Relaxed structures: Zr5Te6

In Zr5Te6, one Zr atom in 15 (site 1 of 4) was replaced by K, Y or Lu. All runs used one cell of 33 atoms, in which the atoms and the lattice relaxed.

Zr5Te6 (P-3m1), relaxed in HSE12s:
{"group": "P-3m1", "cell": {"a": 11.721, "c": 7.098}, "sites": [["Te", "6i", 0.1067, 0.2134, 0.2897], ["Te", "6i", 0.1173, 0.5587, 0.2091], ["Te", "6i", 0.2243, 0.4486, 0.7547], ["Zr", "1a", 0, 0, 0], ["Zr", "2d", "1/3", "2/3", 0.4897], ["Zr", "6g", 0, 0.2971, 0], ["Zr", "6h", 0, 0.3632, 0.5]]}

K substituting for Zr (site 1 of 4) in Zr5Te6 (P-3m1), 1 in 15, relaxed in r2SCAN:
{"group": "P-3m1", "cell": {"a": 12.212, "c": 6.931}, "sites": [["K", "1a", 0, 0, 0], ["Te", "6i", 0.1156, 0.2312, 0.2897], ["Te", "6i", 0.121, 0.5605, 0.21], ["Te", "6i", 0.2244, 0.4489, 0.754], ["Zr", "2d", "1/3", "2/3", 0.492], ["Zr", "6g", 0, 0.3118, 0], ["Zr", "6h", 0, 0.3659, 0.5]]}

K substituting for Zr (site 1 of 4) in Zr5Te6 (P-3m1), 1 in 15, relaxed in PBEsol:
{"group": "P-3m1", "cell": {"a": 11.961, "c": 6.874}, "sites": [["K", "1a", 0, 0, 0], ["Te", "6i", 0.1136, 0.2273, 0.2948], ["Te", "6i", 0.1218, 0.5609, 0.2063], ["Te", "6i", 0.2251, 0.4503, 0.7566], ["Zr", "2d", "1/3", "2/3", 0.491], ["Zr", "6g", 0, 0.3093, 0], ["Zr", "6h", 0, 0.3651, 0.5]]}

K substituting for Zr (site 1 of 4) in Zr5Te6 (P-3m1), 1 in 15, relaxed in HSE06:
{"group": "P-3m1", "cell": {"a": 12.063, "c": 6.934}, "sites": [["K", "1a", 0, 0, 0], ["Te", "6i", 0.1147, 0.2294, 0.7062], ["Te", "6i", 0.1199, 0.56, 0.7925], ["Te", "6i", 0.2244, 0.4487, 0.2451], ["Zr", "2d", "1/3", "2/3", 0.5089], ["Zr", "6g", 0, 0.3081, 0], ["Zr", "6h", 0, 0.3667, 0.5]]}

K substituting for Zr (site 1 of 4) in Zr5Te6 (P-3m1), 1 in 15, relaxed in HSE12s:
{"group": "P-3m1", "cell": {"a": 12.076, "c": 6.918}, "sites": [["K", "1a", 0, 0, 0], ["Te", "6i", 0.1147, 0.2294, 0.2932], ["Te", "6i", 0.1202, 0.5601, 0.2083], ["Te", "6i", 0.2245, 0.449, 0.755], ["Zr", "2d", "1/3", "2/3", 0.4913], ["Zr", "6g", 0, 0.309, 0], ["Zr", "6h", 0, 0.366, 0.5]]}

Y substituting for Zr (site 1 of 4) in Zr5Te6 (P-3m1), 1 in 15, relaxed in r2SCAN:
{"group": "P-3m1", "cell": {"a": 11.928, "c": 7.104}, "sites": [["Te", "6i", 0.1095, 0.219, 0.2903], ["Te", "6i", 0.1183, 0.5592, 0.2106], ["Te", "6i", 0.2239, 0.4478, 0.7534], ["Y", "1a", 0, 0, 0], ["Zr", "2d", "1/3", "2/3", 0.4913], ["Zr", "6g", 0, 0.3022, 0], ["Zr", "6h", 0, 0.3641, 0.5]]}

Y substituting for Zr (site 1 of 4) in Zr5Te6 (P-3m1), 1 in 15, relaxed in PBEsol:
{"group": "P-3m1", "cell": {"a": 11.711, "c": 7.025}, "sites": [["Te", "6i", 0.1084, 0.2168, 0.2946], ["Te", "6i", 0.1188, 0.5594, 0.2069], ["Te", "6i", 0.2249, 0.4498, 0.7563], ["Y", "1a", 0, 0, 0], ["Zr", "2d", "1/3", "2/3", 0.4892], ["Zr", "6g", 0, 0.3011, 0], ["Zr", "6h", 0, 0.3632, 0.5]]}

Y substituting for Zr (site 1 of 4) in Zr5Te6 (P-3m1), 1 in 15, relaxed in HSE06:
{"group": "P-3m1", "cell": {"a": 11.81, "c": 7.077}, "sites": [["Te", "6i", 0.1089, 0.2178, 0.707], ["Te", "6i", 0.118, 0.559, 0.7909], ["Te", "6i", 0.2241, 0.4483, 0.2452], ["Y", "1a", 0, 0, 0], ["Zr", "2d", "1/3", "2/3", 0.5087], ["Zr", "6g", 0, 0.3005, 0], ["Zr", "6h", 0, 0.364, 0.5]]}

Y substituting for Zr (site 1 of 4) in Zr5Te6 (P-3m1), 1 in 15, relaxed in HSE12s:
{"group": "P-3m1", "cell": {"a": 11.821, "c": 7.066}, "sites": [["Te", "6i", 0.109, 0.218, 0.2927], ["Te", "6i", 0.1181, 0.559, 0.2095], ["Te", "6i", 0.2242, 0.4483, 0.7546], ["Y", "1a", 0, 0, 0], ["Zr", "2d", "1/3", "2/3", 0.4913], ["Zr", "6g", 0, 0.3012, 0], ["Zr", "6h", 0, 0.3638, 0.5]]}

Lu substituting for Zr (site 1 of 4) in Zr5Te6 (P-3m1), 1 in 15, relaxed in r2SCAN:
{"group": "P-3m1", "cell": {"a": 11.892, "c": 7.111}, "sites": [["Lu", "1a", 0, 0, 0], ["Te", "6i", 0.1079, 0.2158, 0.2888], ["Te", "6i", 0.118, 0.559, 0.2111], ["Te", "6i", 0.2239, 0.4478, 0.7535], ["Zr", "2d", "1/3", "2/3", 0.4911], ["Zr", "6g", 0, 0.3013, 0], ["Zr", "6h", 0, 0.3633, 0.5]]}

Lu substituting for Zr (site 1 of 4) in Zr5Te6 (P-3m1), 1 in 15, relaxed in PBEsol:
{"group": "P-3m1", "cell": {"a": 11.676, "c": 7.031}, "sites": [["Lu", "1a", 0, 0, 0], ["Te", "6i", 0.107, 0.214, 0.2932], ["Te", "6i", 0.1184, 0.5592, 0.2074], ["Te", "6i", 0.2249, 0.4498, 0.7565], ["Zr", "2d", "1/3", "2/3", 0.489], ["Zr", "6g", 0, 0.3002, 0], ["Zr", "6h", 0, 0.3623, 0.5]]}

Lu substituting for Zr (site 1 of 4) in Zr5Te6 (P-3m1), 1 in 15, relaxed in HSE06:
{"group": "P-3m1", "cell": {"a": 11.783, "c": 7.08}, "sites": [["Lu", "1a", 0, 0, 0], ["Te", "6i", 0.1078, 0.2156, 0.2918], ["Te", "6i", 0.1178, 0.5589, 0.2096], ["Te", "6i", 0.2241, 0.4483, 0.7549], ["Zr", "2d", "1/3", "2/3", 0.4912], ["Zr", "6g", 0, 0.2999, 0], ["Zr", "6h", 0, 0.3633, 0.5]]}

Lu substituting for Zr (site 1 of 4) in Zr5Te6 (P-3m1), 1 in 15, relaxed in HSE12s:
{"group": "P-3m1", "cell": {"a": 11.796, "c": 7.069}, "sites": [["Lu", "1a", 0, 0, 0], ["Te", "6i", 0.1079, 0.2159, 0.7085], ["Te", "6i", 0.1179, 0.5589, 0.79], ["Te", "6i", 0.2241, 0.4483, 0.2453], ["Zr", "2d", "1/3", "2/3", 0.5088], ["Zr", "6g", 0, 0.3006, 0], ["Zr", "6h", 0, 0.3631, 0.5]]}
